Relaxed structures: NiAu4Cu3

One point defect at a time was put into NiAu4Cu3: Ni vacancy; Cu-on-Ni antisite; Cu vacancy (next to 8 Au, 2 Cu and 2 Ni). The perfect cell has 32 atoms. Its lattice was held, and the atoms relaxed.

NiAu4Cu3 (Pmmm), relaxed in r2SCAN:
{"group": "Pmmm", "cell": {"a": 3.569, "b": 4.018, "c": 8.014}, "sites": [["Au", "1f", 0.5, 0.5, 0], ["Au", "1h", 0.5, 0.5, 0.5], ["Au", "2s", 0.5, 0, 0.2485], ["Cu", "1c", 0, 0, 0.5], ["Cu", "2r", 0, 0.5, 0.2458], ["Ni", "1a", 0, 0, 0]]}

NiAu4Cu3 (Pmmm), relaxed in PBEsol:
{"group": "Pmmm", "cell": {"a": 3.573, "b": 3.969, "c": 7.931}, "sites": [["Au", "1f", 0.5, 0.5, 0], ["Au", "1h", 0.5, 0.5, 0.5], ["Au", "2s", 0.5, 0, 0.2487], ["Cu", "1c", 0, 0, 0.5], ["Cu", "2r", 0, 0.5, 0.246], ["Ni", "1a", 0, 0, 0]]}

A neutral Ni vacancy in NiAu4Cu3 (Pmmm), 32-atom cell, relaxed in r2SCAN:
{"group": "Fmmm", "cell": {"a": 8.035, "b": 14.275, "c": 16.028}, "sites": [["Au", "16k", 0.25, 0.1268, 0.25], ["Au", "16m", 0, 0.122, 0.1226], ["Au", "16m", 0, 0.1257, 0.3765], ["Au", "16o", 0.2471, 0.1221, 0], ["Cu", "8c", 0, 0.25, 0.25], ["Cu", "8i", 0, 0, 0.2497], ["Cu", "16j", 0.25, 0.25, 0.1213], ["Cu", "16n", 0.2459, 0, 0.3743], ["Ni", "4b", 0, 0, 0.5], ["Ni", "8h", 0, 0.2486, 0]]}

A neutral Ni vacancy in NiAu4Cu3 (Pmmm), 32-atom cell, relaxed in PBEsol:
{"group": "Fmmm", "cell": {"a": 7.938, "b": 14.291, "c": 15.862}, "sites": [["Au", "16k", 0.25, 0.1267, 0.25], ["Au", "16m", 0, 0.1219, 0.1229], ["Au", "16m", 0, 0.1259, 0.3764], ["Au", "16o", 0.247, 0.1218, 0], ["Cu", "8c", 0, 0.25, 0.25], ["Cu", "8i", 0, 0, 0.2499], ["Cu", "16j", 0.25, 0.25, 0.1212], ["Cu", "16n", 0.2457, 0, 0.3742], ["Ni", "4b", 0, 0, 0.5], ["Ni", "8h", 0, 0.2487, 0]]}

A neutral Cu-on-Ni antisite in NiAu4Cu3 (Pmmm), 32-atom cell, relaxed in r2SCAN:
{"group": "Fmmm", "cell": {"a": 8.035, "b": 14.275, "c": 16.028}, "sites": [["Au", "16k", 0.25, 0.125, 0.25], ["Au", "16m", 0, 0.1252, 0.1246], ["Au", "16m", 0, 0.1254, 0.3758], ["Au", "16o", 0.2493, 0.1254, 0.5], ["Cu", "4a", 0, 0, 0], ["Cu", "8c", 0, 0.25, 0.25], ["Cu", "8i", 0, 0, 0.25], ["Cu", "16j", 0.25, 0.25, 0.1232], ["Cu", "16n", 0.2479, 0, 0.3764], ["Ni", "4b", 0, 0, 0.5], ["Ni", "8h", 0, 0.2494, 0]]}

A neutral Cu-on-Ni antisite in NiAu4Cu3 (Pmmm), 32-atom cell, relaxed in PBEsol:
{"group": "Fmmm", "cell": {"a": 7.938, "b": 14.291, "c": 15.862}, "sites": [["Au", "16k", 0.25, 0.1251, 0.25], ["Au", "16m", 0, 0.1251, 0.1246], ["Au", "16m", 0, 0.1254, 0.3757], ["Au", "16o", 0.2494, 0.1253, 0.5], ["Cu", "4a", 0, 0, 0], ["Cu", "8c", 0, 0.25, 0.25], ["Cu", "8i", 0, 0, 0.25], ["Cu", "16j", 0.25, 0.25, 0.1232], ["Cu", "16n", 0.2479, 0, 0.3763], ["Ni", "4b", 0, 0, 0.5], ["Ni", "8h", 0, 0.2494, 0]]}

A neutral Cu vacancy (next to 8 Au, 2 Cu and 2 Ni) in NiAu4Cu3 (Pmmm), 32-atom cell, relaxed in r2SCAN:
{"group": "Fmm2", "cell": {"a": 8.035, "b": 14.275, "c": 16.028}, "sites": [["Au", "8c", 0, 0.1199, 0.252], ["Au", "8c", 0, 0.1232, 0.4988], ["Au", "8c", 0, 0.1258, 0.9989], ["Au", "8c", 0, 0.1261, 0.7507], ["Au", "16e", 0.2463, 0.1201, 0.3743], ["Au", "16e", 0.2499, 0.1273, 0.1257], ["Cu", "4a", 0, 0, 0.1264], ["Cu", "4a", 0, 0, 0.6267], ["Cu", "4a", 0, 0, 0.8727], ["Cu", "8b", 0.25, 0.25, 0.4971], ["Cu", "8c", 0, 0.2485, 0.3725], ["Cu", "8c", 0, 0.2491, 0.1281], ["Cu", "8d", 0.2482, 0, 0.0028], ["Ni", "8b", 0.25, 0.25, 0.2529], ["Ni", "8d", 0.2451, 0, 0.7468]]}

A neutral Cu vacancy (next to 8 Au, 2 Cu and 2 Ni) in NiAu4Cu3 (Pmmm), 32-atom cell, relaxed in PBEsol:
{"group": "Fmm2", "cell": {"a": 7.938, "b": 14.291, "c": 15.862}, "sites": [["Au", "8c", 0, 0.1201, 0.2482], ["Au", "8c", 0, 0.1231, 0.0011], ["Au", "8c", 0, 0.1258, 0.5012], ["Au", "8c", 0, 0.1261, 0.7492], ["Au", "16e", 0.2462, 0.1199, 0.1257], ["Au", "16e", 0.2499, 0.1274, 0.3744], ["Cu", "4a", 0, 0, 0.3737], ["Cu", "4a", 0, 0, 0.6273], ["Cu", "4a", 0, 0, 0.8732], ["Cu", "8b", 0.25, 0.25, 0.003], ["Cu", "8c", 0, 0.2486, 0.1274], ["Cu", "8c", 0, 0.2492, 0.3719], ["Cu", "8d", 0.2481, 0, 0.4971], ["Ni", "8b", 0.25, 0.25, 0.2469], ["Ni", "8d", 0.2451, 0, 0.7533]]}
